Crystal record: GdYH2O4 (Pm)

GdYH2O4 was derived from LaHO2 (P21/m) by making a 1 + 1 superlattice of La and Y (010) planes (on the ordered crystal's own axes), then replacing La by Gd.

PBEsol: plane-wave DFT (VASP), gave the structure
MACE-MPA-0: machine-learned potential, relaxed for itself

Computing times, on virtual CPUs of a shared server
Method | k-points | One run
PBEsol (VASP) | 7×7×5 | 3.2 min on 4 CPUs
MACE-MPA-0 | n/a | under 1 s on 1 CPU
One run is the wall time to compute the 8-atom cell from scratch, at fixed geometry with those k-points, plus any analysis of its bands, orbitals and charges, which differs between methods.

PBEsol: The 4f electrons are frozen in the core as in Yb3+, so there are no 4f levels or moments; without U the 4f levels lie too near the Fermi level. The spins were started parallel, and another order may lie lower.

data_GdYH2O4
_symmetry_space_group_name_H-M 'Pm'
_symmetry_Int_Tables_number 6
_cell_length_a 4.295
_cell_length_b 3.64
_cell_length_c 5.976
_cell_angle_alpha 90
_cell_angle_beta 108.81
_cell_angle_gamma 90
loop_
_atom_site_label
_atom_site_fract_x
_atom_site_fract_y
_atom_site_fract_z
H1 0.99 0 0.0832
H2 0.017 0.5 0.9317
O1 0.7616 0 0.5428
O2 0.2307 0.5 0.4437
O3 0.7548 0 0.0627
O4 0.2486 0.5 0.9413
Y1 0.6661 0.5 0.3072
Gd1 0.3312 0 0.6874

Property | PBEsol | MACE-MPA-0
Band gap (eV) | 3.42 | n/a
Formation energy (eV/atom) | −2.732 | −2.777
Spin moment per atom (μB) | 0.88 | n/a
Volume per atom (Å³) | 11.05 | 11.65
Bulk modulus (GPa) | n/a | 112
Harmonic-mean electron mass (m_e) | 1.571 | n/a

In PBEsol the valence edge is mainly O p; the conduction edge is mainly Gd f.

At 0 K, MACE-MPA-0 finds no imaginary vibration in a supercell of 64 atoms.